Relaxed structures: Nb4AsP3

Superlattices of Nb4AsP3 and Ta4AsP3 were built with (100) interfaces. Each has n planes of Nb and then n of Ta, and n was varied. Indices refer to the conventional cell of the ordered crystal (Cm). On the tetragonal axes of the simpler crystal in which P and As aren't told apart, (100) is of the type {001}. Each stands free: its atoms and lattice relaxed, so the two kinds of layer share one in-plane lattice. The two pure crystals are given unstrained, in the same structure.

Ta2Nb2AsP3 (Cm), 1 + 1 superlattice, relaxed in PBE (VASP):
{"group": "Cm", "cell": {"a": 11.987, "b": 3.365, "c": 6.765, "beta": 106.38}, "sites": [["As", "2a", 0.081, 0, 0.5405], ["Nb", "2a", 0.2517, 0, 0.8793], ["Nb", "2a", 0.2528, 0, 0.3728], ["P", "2a", 0.0846, 0, 0.0423], ["P", "2a", 0.3319, 0.5, 0.6669], ["P", "2a", 0.3334, 0.5, 0.1657], ["Ta", "2a", 0.4971, 0, 0.7588], ["Ta", "2a", 0.4981, 0, 0.2389]]}

Ta4AsP3 (Cm), relaxed in PBE (VASP):
{"group": "Cm", "cell": {"a": 11.983, "b": 3.355, "c": 6.768, "beta": 106.39}, "sites": [["As", "2a", 0.081, 0, 0.5405], ["P", "2a", 0.0848, 0, 0.0424], ["P", "2a", 0.3318, 0.5, 0.6669], ["P", "2a", 0.3333, 0.5, 0.1657], ["Ta", "2a", 0.2516, 0, 0.8793], ["Ta", "2a", 0.2526, 0, 0.3727], ["Ta", "2a", 0.4972, 0, 0.7587], ["Ta", "2a", 0.4982, 0, 0.2391]]}
